Relaxed structures: TiS2

One point defect at a time was put into TiS2: S vacancy; Ti vacancy; S interstitial. The perfect cell has 24 atoms. Its lattice was held, and the atoms relaxed.

A neutral S vacancy in TiS2 (I41/amd), 24-atom cell, relaxed in PBEsol (GPAW):
23
Lattice="0 -4.8077 4.8077 0 -4.8077 -4.8077 9.6146 0 0" pbc="T T T"
S 3.604 -3.677 -3.677
S 5.988 -6.022 -3.572
Ti 6.02 -3.606 -3.606
S 8.427 -3.571 -3.571
S 1.32 -5.969 -3.501
S 3.639 -1.341 -1.341
S 5.988 -8.38 -1.214
S 1.32 -8.309 -1.161
Ti 0.862 -5.969 -1.162
S 8.248 -5.972 -1.164
S 1.209 -3.638 -1.188
S 6.007 -3.6 -1.189
Ti 8.383 -3.516 -1.172
Ti 6.128 -1.208 -1.208
S 8.478 -1.139 -1.139
Ti 3.664 -1.251 0.934
S 1.209 -5.996 1.169
S 6.007 -5.997 1.208
Ti 1.161 -3.597 1.211
S 3.641 -3.592 1.216
Ti 8.383 -5.979 1.292
S 8.414 -3.555 1.253
Ti 3.664 -3.874 3.556

A neutral Ti vacancy in TiS2 (I41/amd), 24-atom cell, relaxed in PBEsol (GPAW):
{"group": "P2/m", "cell": {"a": 6.799, "b": 6.799, "c": 9.615, "beta": 90.0}, "sites": [["S", "2m", 0.0041, 0, 0.2474], ["S", "2m", 0.4973, 0, 0.7484], ["S", "2n", 0.0083, 0.5, 0.2469], ["S", "2n", 0.4813, 0.5, 0.7081], ["S", "4o", 0.2154, 0.2298, 0.5072], ["S", "4o", 0.2511, 0.2507, 0.0027], ["Ti", "1a", 0, 0, 0], ["Ti", "1d", 0.5, 0, 0], ["Ti", "1f", 0, 0.5, 0.5], ["Ti", "4o", 0.2481, 0.2558, 0.7518]]}

A neutral S interstitial in TiS2 (I41/amd), 24-atom cell, relaxed in PBEsol (GPAW):
25
Lattice="0 -4.8077 4.8077 0 -4.8077 -4.8077 9.6146 0 0" pbc="T T T"
S 5.88 -5.992 -3.615
S 3.425 -3.616 -3.557
Ti 3.464 -6.005 -3.539
Ti 5.85 -3.513 -3.508
S 1.179 -3.785 -1.278
S 9.346 -1.628 -1.325
Ti 3.443 -8.408 -1.163
S 5.775 -8.319 -1.173
S 8.305 -6.159 -1.191
Ti 1.042 -6.115 -1.177
S 3.512 -6.032 -1.179
Ti 8.334 -3.86 -1.206
S 3.397 -1.194 -1.189
Ti 5.687 -1.159 -1.153
S 5.956 -3.536 -1.133
S 1.205 -6.064 1.13
S 8.354 -3.543 1.08
S 8.215 -8.405 1.194
S 5.885 -5.995 1.199
Ti 1.203 -3.664 1.171
S 3.538 -3.624 1.211
S 1.105 -1.282 1.178
Ti 8.322 -6 1.332
S 7.905 -4.988 3.527
S 1.059 -3.699 3.547
